Crystal record: LaRhSi2 (R-3m)

The starting structure is a calculated one from the Alexandria database (agm003181930).

How was it computed?
r2SCAN: meta-GGA DFT (our DFT code), gave the structure
PBEsol: plane-wave DFT (our DFT code), relaxed for itself

Computing times, on virtual CPUs of a shared AMD EPYC server
Method | k-points | One run
r2SCAN (our DFT code) | 11×11×11 | 41 s on 1 CPU
PBEsol (our DFT code) | 11×11×11 | 23 s on 1 CPU
r2SCAN+rVV10 (VASP) | 11×11×11 | not given
HSE06 (our DFT code) | 9×9×9 | 35 s on 4 CPUs
One run is the wall time to compute the 4-atom cell from scratch, at fixed geometry with those k-points, plus any analysis of its bands, orbitals and charges, which differs between methods.

The plasma energy is the unscreened one, from the bands' slopes on the Fermi surface, which was sampled on a fine grid of its own, and not on the k-mesh. It is not the plasmon's energy, which is shifted by transitions between bands. Among metals that have been measured, Drude fits to optical data mostly come within 10% of such values for simple and noble metals. They are up to about 40% lower for transition metals and their compounds, and lower still for strongly correlated ones. The mean over directions is a root mean square. The resistivity is only the part that phonons cause in a perfect, ordered crystal, by the Boltzmann equation with harmonic phonons and no thermal expansion. In tests, half of 74 compounds measured 1.1 to 2 times r2SCAN's value, or 1.2 to 2.1 times PBEsol's, in part from their defects. A quarter measured more, carbides often several times as much, and a few about a third less than was computed. The mean over directions is the inverse of the mean conductivity, and is near a polycrystal's value.

Where are the atoms?
The crystal is trigonal (R-3m). Its primitive cell in JSON:
{"lattice_angstrom": [[3.5456, -2.0471, 0.0269], [3.5456, 2.0471, 0.0269], [-2.4043, 0.0, 5.323]], "species": ["Si", "Si", "Rh", "La"], "fractional": [[0.2061, 0.2061, 0.6182], [0.7939, 0.7939, 0.3818], [0.5, 0.5, 0.5], [0.0, 0.0, 0.0]]}

What does the calculation predict?
Property | r2SCAN | PBEsol
Formation energy (eV/atom) | −0.971 | −0.970
Volume per atom (Å³) | 19.38 | 18.84
Resistivity from phonons at 300 K (mean over directions), in μΩ cm | 38.5 | 31.1
Drude plasma energy (mean over directions), in eV | 3.77 | 3.62

It has no band gap in r2SCAN, and the states at the Fermi level are mainly Si p, La d and Rh d. It has none in HSE06 either.

What is known of its stability?
At 0 K, r2SCAN finds no imaginary vibration in a supercell of 256 atoms.